Relaxed structures: Ga8P2As3Sb3

One point defect at a time was put into Ga8P2As3Sb3: Ga-on-P antisite (site 1 of 2); Ga vacancy (site 4 of 8); As-on-Ga antisite (site 6 of 8). The perfect cell has 32 atoms. Its lattice was held, and the atoms relaxed.

A neutral Ga-on-P antisite (site 1 of 2) in Ga8P2As3Sb3 (Pm), 32-atom cell, relaxed in r2SCAN:
32
Lattice="0 8.1917 0 -8.2094 0 -0.0027 0.0038 -4.0959 11.5654" pbc="T T T"
Ga -0.155 4.096 0.027
Sb -6.104 0 1.396
Sb -6.133 4.096 1.414
P -2.118 4.096 1.44
Ga -2.09 0 1.506
Ga -2.253 2.082 2.78
Ga -2.253 6.11 2.78
Ga -6.012 2.047 2.976
Ga -6.012 6.145 2.976
P -4.107 2.086 4.341
Sb -0.042 2.086 4.292
P -4.107 6.106 4.341
Sb -0.042 6.106 4.292
Ga -4.146 0 5.607
Ga -4.201 4.096 5.687
Ga -8.099 0 5.841
Ga -8.081 4.096 5.943
As -6.075 0 7.189
Sb -2.071 0 7.21
Sb -2.091 4.096 7.25
As -6.085 4.096 7.317
Ga -6.13 -2.002 8.676
Ga -6.13 2.002 8.676
Ga -2.044 -2.03 8.811
Ga -2.044 2.03 8.811
As -8.189 -2.028 10.132
As -4.097 -2.023 10.121
As -8.189 2.028 10.132
As -4.097 2.023 10.121
Ga -3.96 4.096 11.436
Ga -3.974 0 11.528
Ga -0.155 4.096 11.522

A neutral Ga-on-P antisite (site 1 of 2) in Ga8P2As3Sb3 (Pm), 32-atom cell, relaxed in PBEsol:
32
Lattice="0 8.1675 0 -8.1912 0 -0.0028 0.004 -4.0838 11.5412" pbc="T T T"
Ga -0.16 4.084 0.031
Sb -6.092 0 1.383
Sb -6.121 4.084 1.409
P -2.113 4.084 1.443
Ga -2.085 0 1.516
Ga -2.256 2.08 2.77
Ga -2.256 6.088 2.77
Ga -5.999 2.037 2.971
Ga -5.999 6.13 2.971
P -4.095 2.081 4.332
Sb -0.05 2.087 4.275
P -4.095 6.086 4.332
Sb -0.05 6.081 4.275
Ga -4.135 0 5.585
Ga -4.195 4.084 5.673
Ga -8.079 0 5.819
Ga -8.054 4.084 5.936
As -6.058 0 7.167
Sb -2.066 0 7.188
Sb -2.087 4.084 7.229
As -6.063 4.084 7.312
Ga -6.116 -1.99 8.659
Ga -6.116 1.99 8.659
Ga -2.038 -2.024 8.794
Ga -2.038 2.024 8.794
As -8.168 -2.021 10.115
As -4.089 -2.017 10.103
As -8.168 2.021 10.115
As -4.089 2.017 10.103
Ga -3.935 4.084 11.418
Ga -3.96 0 11.506
Ga -0.163 4.084 11.503

A neutral Ga vacancy (site 4 of 8) in Ga8P2As3Sb3 (Pm), 32-atom cell, relaxed in r2SCAN:
31
Lattice="0 8.1917 0 -8.2094 0 -0.0027 0.0038 -4.0959 11.5654" pbc="T T T"
Sb -6.157 0 1.416
P -2.118 0 1.443
P -2.081 4.096 1.384
Sb -6.14 4.096 1.46
Ga -2.201 2.085 2.78
Ga -2.201 6.107 2.78
Ga -5.895 2.023 3.075
Ga -5.895 6.169 3.075
Sb -8.2 2.023 4.319
Sb -8.2 6.168 4.319
P -3.976 2.021 4.359
P -3.976 6.171 4.359
Ga -4.104 4.096 5.519
Ga -8.056 4.096 5.932
Ga -8.166 0 6.032
Sb -2.502 0 6.945
Sb -2.088 4.096 7.235
As -6.031 0 7.266
As -6.018 4.096 7.251
Ga -6.161 -2.013 8.688
Ga -2.101 -1.937 8.737
Ga -2.101 1.937 8.737
Ga -6.161 2.013 8.688
As -4.11 -2.047 10.145
As -0.053 -2.043 10.123
As -4.11 2.047 10.145
As -0.053 2.043 10.123
Ga -3.982 0 11.53
Ga -3.968 4.096 11.527
Ga -0.131 0 11.555
Ga -0.201 4.096 11.559

A neutral Ga vacancy (site 4 of 8) in Ga8P2As3Sb3 (Pm), 32-atom cell, relaxed in PBEsol:
31
Lattice="0 8.1675 0 -8.1912 0 -0.0028 0.004 -4.0838 11.5412" pbc="T T T"
Ga -0.13 4.084 0.004
Sb -6.148 0 1.406
P -2.111 0 1.446
P -2.079 4.084 1.394
Sb -6.123 4.084 1.486
Ga -2.197 2.077 2.78
Ga -2.197 6.09 2.78
Ga -5.861 2.002 3.089
Ga -5.861 6.165 3.089
Sb -8.18 2.008 4.311
Sb -8.18 6.16 4.311
P -3.945 1.975 4.394
P -3.945 6.193 4.394
Ga -4.083 4.084 5.497
Ga -8.032 4.084 5.92
Ga -8.18 0 6.047
Sb -2.598 0 6.839
As -5.991 0 7.219
As -5.987 4.084 7.234
Sb -2.082 4.084 7.228
Ga -6.145 -2 8.664
Ga -2.101 -1.89 8.692
Ga -2.101 1.89 8.692
Ga -6.145 2 8.664
As -4.1 -2.037 10.12
As -0.056 -2.026 10.091
As -4.1 2.037 10.12
As -0.056 2.026 10.091
Ga -3.976 0 11.513
Ga -3.952 4.084 11.5
Ga -0.211 4.084 11.519

A neutral As-on-Ga antisite (site 6 of 8) in Ga8P2As3Sb3 (Pm), 32-atom cell, relaxed in r2SCAN:
32
Lattice="0 8.1917 0 -8.2094 0 -0.0027 0.0038 -4.0959 11.5654" pbc="T T T"
Ga -0.119 4.116 0.032
Ga -0.119 8.171 0.032
Sb -6.12 -0.018 1.433
P -2.109 0.002 1.4
Sb -6.12 4.114 1.433
P -2.109 4.093 1.4
Ga -2.208 2.048 2.753
Ga -2.191 6.144 2.752
Ga -6.046 2.048 2.95
Ga -5.982 6.144 2.995
P -4.109 2.048 4.264
Sb -0.047 2.048 4.317
P -4.057 6.144 4.314
Sb -0.014 6.144 4.299
Ga -4.199 0.009 5.597
Ga -4.199 4.087 5.597
Ga -8.125 -0.012 5.877
Ga -8.125 4.107 5.877
As -6.099 0.005 7.238
Sb -2.131 0.052 7.207
Sb -2.131 4.044 7.207
As -6.099 4.091 7.238
Ga -6.122 -2.048 8.656
Ga -6.139 2.048 8.688
Ga -2.072 2.048 8.846
As -2.017 -2.048 8.85
As -4.166 -2.048 10.145
As -4.108 2.048 10.148
As -0.008 2.048 10.157
As -8.007 -2.048 10.275
Ga -3.992 0.006 11.514
Ga -3.992 4.09 11.514

A neutral As-on-Ga antisite (site 6 of 8) in Ga8P2As3Sb3 (Pm), 32-atom cell, relaxed in PBEsol:
32
Lattice="0 8.1675 0 -8.1912 0 -0.0028 0.004 -4.0838 11.5412" pbc="T T T"
Ga -0.141 4.1 0.027
Ga -0.141 8.151 0.027
Sb -6.119 -0.001 1.42
P -2.105 -0.002 1.408
Sb -6.119 4.085 1.42
P -2.105 4.086 1.408
Ga -2.205 2.042 2.745
Ga -2.187 6.126 2.746
Ga -6.027 2.042 2.965
Ga -5.973 6.126 2.973
P -4.084 2.042 4.269
Sb -0.054 2.042 4.312
P -4.048 6.126 4.299
Sb -0.014 6.126 4.286
Ga -4.179 0.006 5.58
Ga -4.179 4.078 5.58
Ga -8.091 -0.014 5.866
Ga -8.091 4.098 5.866
As -6.066 0.009 7.219
Sb -2.112 0.081 7.197
Sb -2.112 4.003 7.197
As -6.066 4.075 7.219
Ga -6.103 -2.042 8.624
Ga -6.117 2.042 8.671
As -2.039 -2.042 8.81
Ga -2.061 2.042 8.865
As -4.159 -2.042 10.135
As -8.185 2.042 10.143
As -4.104 2.042 10.139
As -8.054 -2.042 10.195
Ga -3.978 0.009 11.5
Ga -3.978 4.075 11.5
